MgCr2Nb2O9 (Cmc21)

The starting structure is that of CaBi2Ta2O9 (Cmc21), with Bi replaced by Cr, Ta replaced by Nb, and Ca replaced by Mg.

Method
VASP relaxed the atoms and the lattice in PBE+U, with PBE PAW potentials (O, Mg, Cr_pv, Nb_pv), a 520 eV cutoff, Gaussian smearing of 0.05 eV, U = 3.7 eV on Cr d and 4×4×4 k-points along the computed cell's own vectors. r2SCAN was run once at that geometry, with no U, from the same starting spins. Its potential for Cr has the 3p shell in the core. The spins are collinear and spin–orbit coupling is left out, so no moment has an orbital part. An atom's moment is the part within a sphere round it, so the atoms' moments needn't add up to the cell's. In a test, such moments on V to Ni lay typically 0.2 to 0.4 μB from measured ordered moments. In a test, a search of spin orders like the one below ended with antiparallel spins for three in four known antiferromagnets, and with parallel ones for seven in eight ferromagnets.

Computing times, on virtual CPUs of a shared server
Method | k-points | Work | Runs | Total CPU time
PBE+U (VASP) | 4×4×4 | 1 cell of 28 atoms, relaxed | 8 | 6.7 h
r2SCAN (VASP) | 4×4×4 | 1 cell of 28 atoms, fixed geometry | 1 | 2 h
A total includes any relaxation, mostly from another method's geometry, and further runs for band edges, spin states, other properties or references, whose cells and meshes can differ.

The PBE+U formation energy is against the pure elements, each relaxed by the same method but with no U on Cr. It includes the fitted corrections of Wang et al. (2021) that the Materials Project uses: −0.687 eV for each O and −1.999 eV for each Cr. In a test on known compounds, such values lay typically 0.05 eV per atom from measured enthalpies, and over 0.18 in one case of ten. It doesn't show whether the crystal is stable against other compounds.

Structure
The crystal is orthorhombic (Cmc21). Its 28-atom cell in POSCAR format:
MgCr2Nb2O9
1.0
0 5.3082 0
0 0 5.4083
11.9729 -2.6541 0
O Mg Cr Nb
18 2 4 4
Direct
0.0433 0.933 0.3131
0.3287 0.1049 0.8072
0.6223 0.8606 0
0.3777 0.3606 0
0.5214 0.1049 0.1928
0.9031 0.8084 0.5133
0.2697 0.433 0.3131
0.1176 0.7218 0.1092
0.0083 0.7218 0.8908
0.4786 0.6049 0.8072
0.9567 0.433 0.6869
0.8824 0.2218 0.8908
0.0969 0.3084 0.4867
0.6713 0.6049 0.1928
0.6102 0.3084 0.5133
0.9917 0.2218 0.1092
0.7303 0.933 0.6869
0.3898 0.8084 0.4867
0.7597 0.4866 0
0.2403 0.9866 0
0.3272 0.1338 0.4164
0.9109 0.1338 0.5836
0.0891 0.6338 0.4164
0.6728 0.6338 0.5836
0.657 0.9496 0.833
0.343 0.4496 0.167
0.1759 0.4496 0.833
0.8241 0.9496 0.167

Spin moments in μB, in the same order of atoms:
PBE+U: −0.02 0.00 0.00 0.00 0.00 −0.07 −0.02 0.00 0.00 0.00 −0.02 0.00 −0.07 0.00 −0.07 0.00 −0.02 −0.07 0.00 0.00 2.96 2.96 2.96 2.96 0.02 0.02 0.02 0.02
r2SCAN: −0.01 0.00 0.00 0.00 0.00 −0.03 −0.01 0.00 0.00 0.00 −0.01 0.00 −0.03 0.00 −0.03 0.00 −0.01 −0.03 0.00 0.00 2.90 2.90 2.90 2.90 0.04 0.04 0.04 0.04

Results
Property | Method and value
Net spin moment of the 28-atom cell | PBE+U gives 12.00 μB, r2SCAN gives 12.00 μB
Formation energy | PBE+U gives −2.706 eV/atom
Volume | PBE+U gives 12.28 Å³ per atom

In PBE+U the state given has parallel spins, and a gap at the computed k-points. Its spins started with sizes of 4 μB on Cr and 0.6 μB on Nb. The crystal was first relaxed from a start with parallel spins, and two other patterns of signs were then tried at that geometry. The first state is the one given. The nearest other had antiparallel spins that cancel, and lay 12 meV per atom of Cr above it. An order that wasn't tried may lie lower. The relaxation kept the symmetry of the atoms and their starting spins. Any distortions of under 0.02 Å were then averaged out.